Relaxed structures: SbBN2

In SbBN2, one N atom in 16 (site 4 of 4) was replaced by C or S. All runs used one cell of 32 atoms, in which the atoms and the lattice relaxed.

SbBN2 (P3m1), relaxed in r2SCAN+rVV10 (VASP):
{"group": "P3m1", "cell": {"a": 2.844, "c": 15.294}, "sites": [["B", "1a", 0, 0, 0.0126], ["B", "1c", "2/3", "1/3", 0.2125], ["N", "1b", "1/3", "2/3", 0.2148], ["N", "1b", "1/3", "2/3", 0.8235], ["N", "1c", "2/3", "1/3", 0.0146], ["N", "1c", "2/3", "1/3", 0.5266], ["Sb", "1a", 0, 0, 0.4492], ["Sb", "1c", "2/3", "1/3", 0.7463]]}

SbBN2 (P3m1), relaxed in optB88-vdW (CP2K):
{"group": "P3m1", "cell": {"a": 2.892, "c": 15.313}, "sites": [["B", "1a", 0, 0, 0.0125], ["B", "1b", "1/3", "2/3", 0.2122], ["N", "1b", "1/3", "2/3", 0.015], ["N", "1b", "1/3", "2/3", 0.5285], ["N", "1c", "2/3", "1/3", 0.2149], ["N", "1c", "2/3", "1/3", 0.8237], ["Sb", "1a", 0, 0, 0.4487], ["Sb", "1b", "1/3", "2/3", 0.7444]]}

C substituting for N (site 4 of 4) in SbBN2 (P3m1), 1 in 16, relaxed in rev-vdW-DF2 (VASP):
{"group": "P3m1", "cell": {"a": 5.742, "c": 14.827}, "sites": [["B", "1b", "1/3", "2/3", 0.2159], ["B", "1c", "2/3", "1/3", 0.0134], ["B", "3d", 0.1665, 0.3329, 0.0138], ["B", "3d", 0.3412, 0.1706, 0.2166], ["C", "1a", 0, 0, 0.2191], ["N", "1a", 0, 0, 0.8217], ["N", "1b", "1/3", "2/3", 0.0161], ["N", "1b", "1/3", "2/3", 0.5288], ["N", "3d", 0.3332, 0.1666, 0.0153], ["N", "3d", 0.3368, 0.1684, 0.5259], ["N", "3d", 0.5009, 0.0018, 0.8227], ["N", "3d", 0.5024, 0.0048, 0.2183], ["Sb", "1b", "1/3", "2/3", 0.7433], ["Sb", "1c", "2/3", "1/3", 0.4415], ["Sb", "3d", 0.1673, 0.3347, 0.4463], ["Sb", "3d", 0.3338, 0.1669, 0.7411]]}

C substituting for N (site 4 of 4) in SbBN2 (P3m1), 1 in 16, relaxed in optB88-vdW (CP2K):
{"group": "P3m1", "cell": {"a": 5.811, "c": 15.157}, "sites": [["B", "1b", "1/3", "2/3", 0.2135], ["B", "1c", "2/3", "1/3", 0.0122], ["B", "3d", 0.1664, 0.3328, 0.0125], ["B", "3d", 0.3405, 0.1703, 0.2141], ["C", "1a", 0, 0, 0.216], ["N", "1a", 0, 0, 0.8224], ["N", "1b", "1/3", "2/3", 0.015], ["N", "1b", "1/3", "2/3", 0.5308], ["N", "3d", 0.333, 0.1665, 0.0144], ["N", "3d", 0.3399, 0.1699, 0.5265], ["N", "3d", 0.5024, 0.0048, 0.8247], ["N", "3d", 0.5026, 0.0052, 0.216], ["Sb", "1b", "1/3", "2/3", 0.7485], ["Sb", "1c", "2/3", "1/3", 0.4408], ["Sb", "3d", 0.1675, 0.335, 0.4493], ["Sb", "3d", 0.334, 0.167, 0.7428]]}

S substituting for N (site 4 of 4) in SbBN2 (P3m1), 1 in 16, relaxed in rev-vdW-DF2 (VASP) (doubtful):
{"group": "P3m1", "cell": {"a": 5.845, "c": 14.405}, "sites": [["B", "1b", "1/3", "2/3", 0.1544], ["B", "1c", "2/3", "1/3", 0.0042], ["B", "3d", 0.1542, 0.3084, 0.0118], ["B", "3d", 0.3847, 0.1923, 0.1882], ["N", "1a", 0, 0, 0.8404], ["N", "1b", "1/3", "2/3", 0.0414], ["N", "1b", "1/3", "2/3", 0.5379], ["N", "3d", 0.0005, 0.5002, 0.844], ["N", "3d", 0.321, 0.1605, 0.0137], ["N", "3d", 0.3346, 0.1673, 0.5371], ["N", "3d", 0.5124, 0.0248, 0.1884], ["S", "1a", 0, 0, 0.2163], ["Sb", "1b", "1/3", "2/3", 0.7595], ["Sb", "1c", "2/3", "1/3", 0.4536], ["Sb", "3d", 0.1669, 0.3338, 0.4551], ["Sb", "3d", 0.3348, 0.1674, 0.7591]]}

S substituting for N (site 4 of 4) in SbBN2 (P3m1), 1 in 16, relaxed in r2SCAN+rVV10 (VASP):
{"group": "P3m1", "cell": {"a": 5.814, "c": 14.601}, "sites": [["B", "1b", "1/3", "2/3", 0.1537], ["B", "1c", "2/3", "1/3", 0.0055], ["B", "3d", 0.1545, 0.309, 0.0124], ["B", "3d", 0.3848, 0.1924, 0.1881], ["N", "1a", 0, 0, 0.8408], ["N", "1b", "1/3", "2/3", 0.0414], ["N", "1b", "1/3", "2/3", 0.5351], ["N", "3d", 0.001, 0.5005, 0.8438], ["N", "3d", 0.3223, 0.1612, 0.0137], ["N", "3d", 0.334, 0.167, 0.5349], ["N", "3d", 0.512, 0.024, 0.1872], ["S", "1a", 0, 0, 0.2144], ["Sb", "1b", "1/3", "2/3", 0.7616], ["Sb", "1c", "2/3", "1/3", 0.4548], ["Sb", "3d", 0.1667, 0.3335, 0.4556], ["Sb", "3d", 0.3346, 0.1673, 0.7619]]}

S substituting for N (site 4 of 4) in SbBN2 (P3m1), 1 in 16, relaxed in optB88-vdW (CP2K):
{"group": "P3m1", "cell": {"a": 5.952, "c": 14.557}, "sites": [["B", "1b", "1/3", "2/3", 0.1513], ["B", "1c", "2/3", "1/3", 0.9965], ["B", "3d", 0.1485, 0.2971, 0.0123], ["B", "3d", 0.3885, 0.1943, 0.1886], ["N", "1a", 0, 0, 0.8381], ["N", "1b", "1/3", "2/3", 0.043], ["N", "1b", "1/3", "2/3", 0.5373], ["N", "3d", 0.3112, 0.1556, 0.0137], ["N", "3d", 0.3353, 0.1676, 0.5352], ["N", "3d", 0.5048, 0.0096, 0.8473], ["N", "3d", 0.5154, 0.0309, 0.1883], ["S", "1a", 0, 0, 0.2165], ["Sb", "1b", "1/3", "2/3", 0.7705], ["Sb", "1c", "2/3", "1/3", 0.4518], ["Sb", "3d", 0.1672, 0.3345, 0.4546], ["Sb", "3d", 0.3361, 0.168, 0.7584]]}
